Relaxed structures: Ga2O3

In Ga2O3 at 2 GPa, every Ga atom was replaced by V, Y or In. Each began in the structure of Ga2O3, and the atoms and the lattice relaxed at 2 GPa within its symmetry.

In2O3 (R-3c), at 2 GPa, relaxed in PBEsol (VASP):
{"group": "R-3c", "cell": {"a": 5.503, "c": 14.459}, "sites": [["In", "12c", 0, 0, 0.1422], ["O", "18e", 0, 0.2956, 0.75]]}
